Relaxed structures: YScAl6

In YScAl6, every Sc atom was replaced by Zr, Lu or Hf. Each began in the structure of YScAl6, and the atoms and the lattice relaxed within its symmetry.

YScAl6 (P-6m2), relaxed in r2SCAN:
{"group": "P-6m2", "cell": {"a": 6.13, "c": 4.544}, "sites": [["Al", "3j", 0.1805, 0.361, 0], ["Al", "3k", 0.0393, 0.5196, 0.5], ["Sc", "1b", 0, 0, 0.5], ["Y", "1e", "2/3", "1/3", 0]]}

YScAl6 (P-6m2), relaxed in PBEsol:
{"group": "P-6m2", "cell": {"a": 6.062, "c": 4.563}, "sites": [["Al", "3j", 0.1775, 0.355, 0], ["Al", "3k", 0.0339, 0.517, 0.5], ["Sc", "1b", 0, 0, 0.5], ["Y", "1e", "2/3", "1/3", 0]]}

YScAl6 (P-6m2), relaxed in r2SCAN+SOC:
{"group": "P-6m2", "cell": {"a": 6.128, "c": 4.546}, "sites": [["Al", "3j", 0.1805, 0.361, 0], ["Al", "3k", 0.0392, 0.5196, 0.5], ["Sc", "1b", 0, 0, 0.5], ["Y", "1e", "2/3", "1/3", 0]]}

YZrAl6 (P-6m2), relaxed in PBEsol:
{"group": "P-6m2", "cell": {"a": 6.038, "c": 4.553}, "sites": [["Al", "3j", 0.1795, 0.359, 0], ["Al", "3k", 0.0349, 0.5175, 0.5], ["Y", "1e", "2/3", "1/3", 0], ["Zr", "1b", 0, 0, 0.5]]}

YZrAl6 (P-6m2), relaxed in r2SCAN+SOC:
{"group": "P-6m2", "cell": {"a": 6.091, "c": 4.543}, "sites": [["Al", "3j", 0.1814, 0.3627, 0], ["Al", "3k", 0.0392, 0.5196, 0.5], ["Y", "1e", "2/3", "1/3", 0], ["Zr", "1b", 0, 0, 0.5]]}

YLuAl6 (P-6m2), relaxed in PBEsol:
{"group": "P-6m2", "cell": {"a": 6.146, "c": 4.562}, "sites": [["Al", "3j", 0.182, 0.3641, 0], ["Al", "3k", 0.036, 0.518, 0.5], ["Lu", "1b", 0, 0, 0.5], ["Y", "1e", "2/3", "1/3", 0]]}

YLuAl6 (P-6m2), relaxed in r2SCAN+SOC:
{"group": "P-6m2", "cell": {"a": 6.201, "c": 4.556}, "sites": [["Al", "3j", 0.1843, 0.3686, 0], ["Al", "3k", 0.0406, 0.5203, 0.5], ["Lu", "1b", 0, 0, 0.5], ["Y", "1e", "2/3", "1/3", 0]]}

YHfAl6 (P-6m2), relaxed in PBEsol:
{"group": "P-6m2", "cell": {"a": 5.995, "c": 4.577}, "sites": [["Al", "3j", 0.1771, 0.3541, 0], ["Al", "3k", 0.0322, 0.5161, 0.5], ["Hf", "1b", 0, 0, 0.5], ["Y", "1e", "2/3", "1/3", 0]]}

YHfAl6 (P-6m2), relaxed in r2SCAN+SOC:
{"group": "P-6m2", "cell": {"a": 6.043, "c": 4.556}, "sites": [["Al", "3j", 0.1792, 0.3584, 0], ["Al", "3k", 0.0368, 0.5184, 0.5], ["Hf", "1b", 0, 0, 0.5], ["Y", "1e", "2/3", "1/3", 0]]}
